Trigonal LaAlRu2O6 from first principles

This crystal was built from LaScTi2O6 (R3; itself made from Sc2O3 by substitution) by replacing Ti by Ru, then replacing Sc by Al.

How was it computed?
The geometry is from r2SCAN (VASP, 520 eV cutoff) under symmetry constraints. Single-point runs followed with the hybrid HSE06 (VASP). Values from PBEsol (GPAW) and the machine-learned potential SevenNet-0 follow a separate relaxation.

Computing times, on virtual CPUs of a shared Intel Xeon server
Method | k-points | One run
r2SCAN (VASP) | 7×7×7 | not given
r2SCAN (GPAW) | 7×7×7 | 3.9 min on 8 CPUs
PBEsol (GPAW) | 7×7×7 | 85 s on 8 CPUs
MN15-L (VASP) | 7×7×7 | not given
HSE03 (VASP) | 4×4×4 | not given
HSE06 (VASP) | 6×6×6 | not given
SevenNet-0 | n/a | under 1 s on 1 CPU
PBEsol+DMFT (w2dynamics) | 8×8×8 | not given
One run is the wall time to compute the 10-atom cell from scratch, at fixed geometry with those k-points, plus any analysis of its bands, orbitals and charges, which differs between methods. HSE06 (VASP) takes its exact exchange from every second k-point along each axis. DMFT's k-points and times are for primitive cells, which can have fewer atoms, and one run covers its bands and all the iterations of its loop.

The density of states is a broadened average over interpolated bands, and can be 20% or more from the value at the Fermi level itself.

Where are the atoms?
The crystal is trigonal (R3). Its primitive cell in POSCAR format:
LaAlRu2O6
1.0
2.6765 1.5453 4.4824
-2.6765 1.5453 4.4824
0 -3.0906 4.4824
O Al Ru La
6 1 2 1
Direct
0.5011 0.094 0.6576
0.2226 0.5953 0.9766
0.9766 0.2226 0.5953
0.094 0.6576 0.5011
0.6576 0.5011 0.094
0.5953 0.9766 0.2226
0.3402 0.3402 0.3402
0.8464 0.8464 0.8464
0.6612 0.6612 0.6612
0.1051 0.1051 0.1051

What is known of its stability?
At 0 K, SevenNet-0 finds no imaginary vibration in a supercell of 80 atoms.

What does the calculation predict?
Band gap (eV): r2SCAN gives 0.25, HSE06 gives 1.41, PBEsol gives 0.00
Formation energy (eV/atom): r2SCAN gives −2.184, PBEsol gives −1.948, SevenNet-0 gives −1.948
Volume per atom (Å³): r2SCAN gives 11.12, PBEsol gives 10.97, SevenNet-0 gives 11.31
Bulk modulus (GPa): SevenNet-0 gives 168
Density of states at E_F (states/eV per atom): PBEsol gives 0.44

Dynamical mean-field theory (PBEsol+DMFT in w2dynamics; U = 4.8 eV and J = 0.62 eV on Ru d; a static U of 8 eV on O p; no 4f states) describes the paramagnet at 600 K. Such results depend on U and J, and some true Mott insulators stay metals. The paramagnet is a semimetal, or has a gap too narrow to survive at this temperature. It has no large unscreened d moment.